Crystal record: Ba3Pd4Zn4 (I-43m)

The starting structure is a calculated one from the Alexandria database (agm003380896).

How was it computed?
Structure relaxed by r2SCAN in our DFT code. Also run on that structure: the hybrid HSE06 (our DFT code). Relaxed separately: PBEsol (our DFT code) and the machine-learned potential MACE-MPA-0.

Computing times, on virtual CPUs of a shared AMD EPYC server
Method | k-points | One run
r2SCAN (our DFT code) | 5×5×5 | 85 s on 1 CPU
r2SCAN (VASP) | 5×5×5 | not given
PBEsol (our DFT code) | 5×5×5 | 51 s on 1 CPU
r2SCAN-L (VASP) | 5×5×5 | not given
r2SCAN+SOC (our DFT code) | 5×5×5 | 54 s on 2 CPUs
HSE06 (our DFT code) | 5×5×5 | 3.1 min on 6 CPUs
MACE-MPA-0 | n/a | under 1 s on 1 CPU
One run is the wall time to compute the 11-atom cell from scratch, at fixed geometry with those k-points, plus any analysis of its bands, orbitals and charges, which differs between methods.

HSE06 tends to make a metal's bands too wide and its moments too large, so a GGA is often nearer to measurement. The density of states is a broadened average over interpolated bands, and can be 20% or more from the value at the Fermi level itself.

Where are the atoms?
The crystal is cubic (I-43m). Its primitive cell in extended XYZ format, in Å:
11
Lattice="4.0056 -4.0053 4.0053 4.0056 4.0053 -4.0053 -4.0056 4.0053 4.0053" pbc="T T T"
Zn -2.467 2.467 2.467
Zn 6.472 1.539 -1.539
Zn 1.539 1.539 1.539
Zn 6.472 -1.539 1.539
Pd -1.017 1.017 1.017
Pd 5.023 2.988 -2.988
Pd 2.988 2.988 2.988
Pd 5.023 -2.988 2.988
Ba 0 0 4.005
Ba 0 4.005 0
Ba 4.006 0 0

What is known of its stability?
At 0 K, PBEsol finds no imaginary vibration at the zone centre.

What does the calculation predict?
Property | r2SCAN | HSE06 | PBEsol | MACE-MPA-0
Formation energy (eV/atom) | −0.517 | n/a | −0.468 | −0.484
Volume per atom (Å³) | 23.37 | n/a | 22.63 | 24.34
Bulk modulus (GPa) | n/a | n/a | 67 | 47
Density of states within 0.4 eV of E_F (states/eV per atom) | 0.53 | 0.48 | 0.56 | n/a
Shear modulus (GPa) | n/a | n/a | 23 | 17
Debye temperature from elasticity (K) | n/a | n/a | 211 | 185
Highest phonon at Γ (cm⁻¹) | n/a | n/a | 229 | 183

It has no band gap in r2SCAN. It has none in HSE06 either.